Relaxed structures: TiIr3

The amount of W in TiIr3 was varied, by putting it in place of one Ir atom in cells of 32, 16 and 8 atoms. In each cell the atoms and the lattice relaxed.

TiIr3 (Pm-3m), relaxed in LDA (GPAW):
{"group": "Pm-3m", "cell": {"a": 3.805}, "sites": [["Ir", "3c", 0, 0.5, 0.5], ["Ti", "1a", 0, 0, 0]]}

TiIr3 (Pm-3m), relaxed in TM (VASP):
{"group": "Pm-3m", "cell": {"a": 3.841}, "sites": [["Ir", "3c", 0, 0.5, 0.5], ["Ti", "1a", 0, 0, 0]]}

W substituting for Ir in TiIr3 (Pm-3m), 4.17% W, relaxed in PBEsol (our DFT code):
{"group": "P4/mmm", "cell": {"a": 7.718, "c": 7.616}, "sites": [["Ir", "1b", 0, 0, 0.5], ["Ir", "1c", 0.5, 0.5, 0], ["Ir", "1d", 0.5, 0.5, 0.5], ["Ir", "2e", 0, 0.5, 0.5], ["Ir", "2f", 0, 0.5, 0], ["Ir", "8s", 0, 0.2501, 0.2449], ["Ir", "8t", 0.2494, 0.5, 0.2517], ["Ti", "4j", 0.2597, 0.2597, 0], ["Ti", "4k", 0.2482, 0.2482, 0.5], ["W", "1a", 0, 0, 0]]}

W substituting for Ir in TiIr3 (Pm-3m), 4.17% W, relaxed in r2SCAN (VASP):
{"group": "P4/mmm", "cell": {"a": 7.776, "c": 7.648}, "sites": [["Ir", "1b", 0, 0, 0.5], ["Ir", "1c", 0.5, 0.5, 0], ["Ir", "1d", 0.5, 0.5, 0.5], ["Ir", "2e", 0, 0.5, 0.5], ["Ir", "2f", 0, 0.5, 0], ["Ir", "8s", 0, 0.25, 0.2436], ["Ir", "8t", 0.2495, 0.5, 0.2521], ["Ti", "4j", 0.2614, 0.2614, 0], ["Ti", "4k", 0.2477, 0.2477, 0.5], ["W", "1a", 0, 0, 0]]}

W substituting for Ir in TiIr3 (Pm-3m), 4.17% W, relaxed in HSE06 (our DFT code):
{"group": "P4/mmm", "cell": {"a": 7.734, "c": 7.6}, "sites": [["Ir", "1b", 0, 0, 0.5], ["Ir", "1c", 0.5, 0.5, 0], ["Ir", "1d", 0.5, 0.5, 0.5], ["Ir", "2e", 0, 0.5, 0.5], ["Ir", "2f", 0, 0.5, 0], ["Ir", "8s", 0, 0.2502, 0.2435], ["Ir", "8t", 0.2498, 0.5, 0.2517], ["Ti", "4j", 0.2625, 0.2625, 0], ["Ti", "4k", 0.2479, 0.2479, 0.5], ["W", "1a", 0, 0, 0]]}

W substituting for Ir in TiIr3 (Pm-3m), 8.33% W, relaxed in PBEsol (our DFT code):
{"group": "I4/mmm", "cell": {"a": 7.773, "c": 7.561}, "sites": [["Ir", "2b", 0, 0, 0.5], ["Ir", "4c", 0, 0.5, 0], ["Ir", "16n", 0, 0.2508, 0.2428], ["Ti", "8h", 0.2377, 0.2377, 0.5], ["W", "2a", 0, 0, 0]]}

W substituting for Ir in TiIr3 (Pm-3m), 8.33% W, relaxed in r2SCAN (VASP):
{"group": "I4/mmm", "cell": {"a": 7.837, "c": 7.583}, "sites": [["Ir", "2b", 0, 0, 0.5], ["Ir", "4c", 0, 0.5, 0], ["Ir", "16n", 0, 0.2506, 0.2416], ["Ti", "8h", 0.2364, 0.2364, 0.5], ["W", "2a", 0, 0, 0]]}

W substituting for Ir in TiIr3 (Pm-3m), 8.33% W, relaxed in HSE06 (our DFT code):
{"group": "I4/mmm", "cell": {"a": 7.801, "c": 7.527}, "sites": [["Ir", "2b", 0, 0, 0.5], ["Ir", "4c", 0, 0.5, 0], ["Ir", "16n", 0, 0.2506, 0.2417], ["Ti", "8h", 0.2356, 0.2356, 0.5], ["W", "2a", 0, 0, 0]]}

W substituting for Ir in TiIr3 (Pm-3m), 16.7% W, relaxed in PBEsol (our DFT code):
{"group": "I4/mmm", "cell": {"a": 5.509, "c": 7.572}, "sites": [["Ir", "2a", 0, 0, 0], ["Ir", "8f", 0.25, 0.25, 0.25], ["Ti", "4c", 0, 0.5, 0], ["W", "2b", 0, 0, 0.5]]}

W substituting for Ir in TiIr3 (Pm-3m), 16.7% W, relaxed in LDA (GPAW):
{"group": "I4/mmm", "cell": {"a": 5.462, "c": 7.531}, "sites": [["Ir", "2a", 0, 0, 0], ["Ir", "8f", 0.25, 0.25, 0.25], ["Ti", "4c", 0, 0.5, 0], ["W", "2b", 0, 0, 0.5]]}

W substituting for Ir in TiIr3 (Pm-3m), 16.7% W, relaxed in TM (VASP):
{"group": "I4/mmm", "cell": {"a": 5.528, "c": 7.58}, "sites": [["Ir", "2a", 0, 0, 0], ["Ir", "8f", 0.25, 0.25, 0.25], ["Ti", "4c", 0, 0.5, 0], ["W", "2b", 0, 0, 0.5]]}

W substituting for Ir in TiIr3 (Pm-3m), 16.7% W, relaxed in r2SCAN (VASP):
{"group": "I4/mmm", "cell": {"a": 5.556, "c": 7.59}, "sites": [["Ir", "2a", 0, 0, 0], ["Ir", "8f", 0.25, 0.25, 0.25], ["Ti", "4c", 0, 0.5, 0], ["W", "2b", 0, 0, 0.5]]}

W substituting for Ir in TiIr3 (Pm-3m), 16.7% W, relaxed in HSE06 (our DFT code):
{"group": "I4/mmm", "cell": {"a": 5.525, "c": 7.553}, "sites": [["Ir", "2a", 0, 0, 0], ["Ir", "8f", 0.25, 0.25, 0.25], ["Ti", "4c", 0, 0.5, 0], ["W", "2b", 0, 0, 0.5]]}
